Trigonal La4Ga3 from first principles

This crystal was derived from La4In3 (R-3) by replacing In by Zn, then replacing Zn by Ga.

We optimised the atoms and lattice with plane-wave r2SCAN, keeping the symmetry. For comparison we relaxed it with the hybrid HSE06, PBEsol and the machine-learned potential PET-OMAD-S.

Computing times, on virtual CPUs of a shared AMD EPYC server
Method | k-points | One run
r2SCAN | 5×5×5 | 2 min on 1 CPU
PBEsol | 5×5×5 | 62 s on 1 CPU
r2SCAN+SOC | 5×5×5 | 66 s on 4 CPUs
HSE06 | 5×5×5 | 63 s on 12 CPUs
PET-OMAD-S | n/a | under 1 s on 1 CPU
One run is the wall time to compute the 14-atom cell from scratch, at fixed geometry with those k-points, plus any analysis of its bands, orbitals and charges, which differs between methods.

HSE06 tends to make a metal's bands too wide and its moments too large, so a GGA is often nearer to measurement. The density of states is a broadened average over interpolated bands, and can be 20% or more from the value at the Fermi level itself.

Property | Method and value
Formation energy (eV/atom) | r2SCAN gives −0.535, HSE06 gives −0.523, PBEsol gives −0.472, PET-OMAD-S gives −0.561
Volume per atom (Å³) | r2SCAN gives 27.98, HSE06 gives 28.30, PBEsol gives 26.28, PET-OMAD-S gives 25.94
Bulk modulus (GPa) | r2SCAN gives 41, PBEsol gives 49, PET-OMAD-S gives 53
Density of states within 0.4 eV of E_F (states/eV per atom) | r2SCAN gives 0.94, HSE06 gives 0.79, PBEsol gives 1.00
Shear modulus (GPa) | r2SCAN gives 12, PBEsol gives 12, PET-OMAD-S gives 18
Debye temperature from elasticity (K) | r2SCAN gives 148, PBEsol gives 146, PET-OMAD-S gives 180
Highest phonon at Γ (cm⁻¹) | PBEsol gives 145, PET-OMAD-S gives 151

It has no band gap in r2SCAN, and the states at the Fermi level are mainly La d and Ga p. It has none in HSE06 either.

At 0 K, PBEsol finds it unstable, with imaginary vibration at the zone centre (down to 73i cm⁻¹).

data_La4Ga3
_symmetry_space_group_name_H-M 'R-3'
_symmetry_Int_Tables_number 148
_cell_length_a 14.119
_cell_length_b 14.119
_cell_length_c 6.806
_cell_angle_alpha 90
_cell_angle_beta 90
_cell_angle_gamma 120
loop_
_atom_site_label
_atom_site_fract_x
_atom_site_fract_y
_atom_site_fract_z
Ga1 0.218 0.051 0.2815
La1 0 0 0
La2 0 0 0.5
La3 0.2058 0.2693 0.1777